Relaxed structures: InGaAs2

One point defect at a time was put into InGaAs2: As vacancy; Ga vacancy; Li interstitial. The perfect cell has 32 atoms. Its lattice was held, and the atoms relaxed.

A neutral As vacancy in InGaAs2 (P-4m2), 32-atom cell, spin-polarized, relaxed in PBEsol (GPAW):
{"group": "Fmm2", "cell": {"a": 16.62, "b": 16.62, "c": 11.808}, "sites": [["As", "4a", 0, 0, 0.0074], ["As", "8b", 0.25, 0.25, 0.0107], ["As", "8c", 0, 0.2375, 0.5016], ["As", "8d", 0.2476, 0, 0.0033], ["As", "16e", 0.1194, 0.1239, 0.2431], ["As", "16e", 0.1243, 0.1258, 0.7396], ["Ga", "8d", 0.1247, 0, 0.1258], ["Ga", "8d", 0.1343, 0, 0.6278], ["Ga", "16e", 0.1218, 0.2492, 0.1232], ["In", "8c", 0, 0.0925, 0.3912], ["In", "8c", 0, 0.1291, 0.8765], ["In", "16e", 0.2473, 0.1268, 0.3714]]}

A neutral Li interstitial in InGaAs2 (P-4m2), 32-atom cell, relaxed in PBEsol (GPAW):
{"group": "I-42m", "cell": {"a": 11.752, "c": 11.808}, "sites": [["As", "8i", 0.1248, 0.1248, 0.3666], ["As", "8i", 0.1258, 0.1258, 0.866], ["As", "16j", 0.1234, 0.3741, 0.6348], ["Ga", "4d", 0, 0.5, 0.25], ["Ga", "4e", 0, 0, 0.2526], ["Ga", "8i", 0.248, 0.248, 0.2487], ["In", "8f", 0, 0.2559, 0], ["In", "8g", 0, 0.2494, 0.5], ["Li", "2a", 0, 0, 0]]}
